Relaxed structures: MnCr2SnO6

In MnCr2SnO6, every Mn atom was replaced by Fe, Co, Ni or Cu. Each began in the structure of MnCr2SnO6, and the atoms and the lattice relaxed within its symmetry.

MnCr2SnO6 (R3), spin-polarized, relaxed in PBEsol (VASP):
{"group": "R3", "cell": {"a": 5.145, "c": 13.745}, "sites": [["Cr", "3a", 0, 0, 0.2147], ["Cr", "3a", 0, 0, 0.7142], ["Mn", "3a", 0, 0, 0.002], ["O", "9b", 0.0431, 0.3515, 0.7862], ["O", "9b", 0.0528, 0.6994, 0.2843], ["Sn", "3a", 0, 0, 0.5083]]}

FeCr2SnO6 (R3), spin-polarized, relaxed in PBEsol (VASP):
{"group": "R3", "cell": {"a": 5.116, "c": 13.76}, "sites": [["Cr", "3a", 0, 0, 0.2158], ["Cr", "3a", 0, 0, 0.7131], ["Fe", "3a", 0, 0, 0.0072], ["O", "9b", 0.0422, 0.6882, 0.2842], ["O", "9b", 0.0448, 0.3543, 0.7846], ["Sn", "3a", 0, 0, 0.508]]}

CoCr2SnO6 (R3), spin-polarized, relaxed in PBEsol (VASP):
{"group": "R3", "cell": {"a": 5.105, "c": 13.64}, "sites": [["Co", "3a", 0, 0, 0.0085], ["Cr", "3a", 0, 0, 0.2162], ["Cr", "3a", 0, 0, 0.7132], ["O", "9b", 0.0413, 0.6883, 0.2843], ["O", "9b", 0.0453, 0.355, 0.7841], ["Sn", "3a", 0, 0, 0.5076]]}

NiCr2SnO6 (R3), spin-polarized, relaxed in PBEsol (VASP):
{"group": "R3", "cell": {"a": 5.09, "c": 13.641}, "sites": [["Cr", "3a", 0, 0, 0.2875], ["Cr", "3a", 0, 0, 0.7833], ["Ni", "3a", 0, 0, 0.9873], ["O", "9b", 0.0196, 0.707, 0.3828], ["O", "9b", 0.0233, 0.38, 0.55], ["Sn", "3a", 0, 0, 0.4927]]}

CuCr2SnO6 (R3), spin-polarized, relaxed in PBEsol (VASP):
{"group": "R3", "cell": {"a": 5.11, "c": 13.624}, "sites": [["Cr", "3a", 0, 0, 0.2861], ["Cr", "3a", 0, 0, 0.7842], ["Cu", "3a", 0, 0, 0.9979], ["O", "9b", 0.0172, 0.3783, 0.5471], ["O", "9b", 0.0178, 0.6339, 0.0489], ["Sn", "3a", 0, 0, 0.4931]]}

CoCr2SnO6 (R3), held on the lattice of MnCr2SnO6, spin-polarized, relaxed in r2SCAN (VASP):
{"group": "R3", "cell": {"a": 5.177, "c": 13.839}, "sites": [["Co", "3a", 0, 0, 0.9942], ["Cr", "3a", 0, 0, 0.2859], ["Cr", "3a", 0, 0, 0.7852], ["O", "9b", 0.0175, 0.3117, 0.8817], ["O", "9b", 0.0219, 0.7121, 0.3828], ["Sn", "3a", 0, 0, 0.4903]]}

CoCr2SnO6 (R3), held on the lattice of MnCr2SnO6, spin-polarized, relaxed in PBEsol (VASP):
{"group": "R3", "cell": {"a": 5.145, "c": 13.745}, "sites": [["Co", "3a", 0, 0, 0.9912], ["Cr", "3a", 0, 0, 0.2867], ["Cr", "3a", 0, 0, 0.784], ["O", "9b", 0.0203, 0.6448, 0.0493], ["O", "9b", 0.022, 0.3778, 0.5492], ["Sn", "3a", 0, 0, 0.4919]]}
